Relaxed structures: NiPdSi2

Films of NiPdSi2 with (100) faces were cut to different thicknesses. Each has the bulk's composition, and bare surfaces. Indices refer to the conventional cell of the ordered crystal (P21). The in-plane lattice was held at the bulk's, and all atoms relaxed.

The (100) surface of NiPdSi2 (P21), 4.5 Å film, relaxed in r2SCAN (VASP):
8
Lattice="4.8839 0 0 0 4.663 0 0 0 16.4865" pbc="T T F"
Pd 2.916 2.626 6.949
Si 1.957 0.34 7.012
Si 0.473 2.767 7.264
Ni 4.422 0.312 7.382
Ni 1.98 3.984 9.104
Si 2.914 1.529 9.222
Pd 0.474 1.67 9.537
Si 4.399 3.956 9.474

The (100) surface of NiPdSi2 (P21), 4.5 Å film, relaxed in PBEsol (VASP):
8
Lattice="4.8595 0 0 0 4.6411 0 0 0 16.4865" pbc="T T F"
Si 1.947 0.344 7.009
Pd 2.906 2.63 6.955
Si 0.468 2.721 7.257
Ni 4.397 0.312 7.377
Ni 1.968 3.964 9.109
Si 2.898 1.555 9.229
Pd 0.476 1.646 9.531
Si 4.377 3.931 9.477

The (100) surface of NiPdSi2 (P21), 9.0 Å film, relaxed in r2SCAN (VASP):
16
Lattice="4.8839 0 0 0 4.663 0 0 0 20.9719" pbc="T T F"
Si 0.605 3.429 6.478
Pd 2.968 2.793 6.715
Si 2.004 0.613 7.092
Ni 4.251 0.423 7.835
Si 4.324 2.763 8.595
Ni 1.507 3.844 8.848
Si 3.167 0.427 9.893
Pd 0.71 1.385 10.178
Pd 3.152 2.727 10.794
Si 0.726 3.686 11.079
Ni 3.948 0.268 12.124
Si 1.882 1.349 12.377
Ni 1.809 3.689 13.136
Si 4.446 3.499 13.88
Pd 0.526 1.319 14.257
Si 3.047 0.683 14.494

The (100) surface of NiPdSi2 (P21), 9.0 Å film, relaxed in PBEsol (VASP):
16
Lattice="4.8595 0 0 0 4.6411 0 0 0 20.9719" pbc="T T F"
Si 0.586 3.406 6.47
Pd 2.944 2.839 6.736
Si 1.949 0.684 7.185
Ni 4.273 0.461 7.817
Si 4.272 2.778 8.623
Ni 1.513 3.786 8.869
Si 3.171 0.431 9.875
Pd 0.729 1.373 10.143
Pd 3.159 2.72 10.829
Si 0.742 3.661 11.097
Ni 3.943 0.306 12.103
Si 1.842 1.314 12.349
Ni 1.843 3.632 13.155
Si 4.379 3.409 13.787
Pd 0.514 1.254 14.236
Si 3.015 0.687 14.502

The (100) surface of NiPdSi2 (P21), 13.5 Å film, relaxed in r2SCAN (VASP):
24
Lattice="4.8839 0 0 0 4.663 0 0 0 25.4573" pbc="T T F"
Si 0.615 3.425 6.498
Pd 2.98 2.796 6.717
Si 2.029 0.599 7.076
Ni 4.272 0.422 7.811
Si 4.305 2.784 8.613
Ni 1.551 3.795 8.862
Si 3.193 0.426 9.847
Pd 0.718 1.36 10.119
Pd 3.143 2.72 10.926
Si 0.74 3.702 11.024
Ni 4.011 0.378 12.227
Si 1.745 1.158 12.353
Si 4.187 2.77 13.104
Ni 1.57 3.551 13.23
Si 3.182 0.226 14.433
Pd 0.701 1.208 14.532
Pd 3.16 2.568 15.338
Si 0.751 3.502 15.611
Ni 3.993 0.133 16.595
Si 1.864 1.144 16.844
Ni 1.83 3.506 17.646
Si 4.471 3.329 18.382
Pd 0.538 1.133 18.74
Si 3.057 0.504 18.96

The (100) surface of NiPdSi2 (P21), 13.5 Å film, relaxed in PBEsol (VASP):
24
Lattice="4.8595 0 0 0 4.6411 0 0 0 25.4573" pbc="T T F"
Si 0.599 3.383 6.492
Pd 2.962 2.824 6.73
Si 1.976 0.65 7.15
Ni 4.289 0.45 7.792
Si 4.256 2.784 8.637
Ni 1.548 3.737 8.874
Si 3.179 0.436 9.83
Pd 0.727 1.337 10.099
Pd 3.135 2.72 10.925
Si 0.744 3.668 11.032
Ni 4.012 0.392 12.217
Si 1.73 1.159 12.344
Si 4.16 2.751 13.114
Ni 1.582 3.518 13.24
Si 3.174 0.242 14.425
Pd 0.705 1.19 14.533
Pd 3.157 2.573 15.358
Si 0.749 3.474 15.628
Ni 3.978 0.173 16.584
Si 1.826 1.126 16.82
Ni 1.859 3.46 17.666
Si 4.406 3.26 18.307
Pd 0.532 1.086 18.728
Si 3.029 0.527 18.966
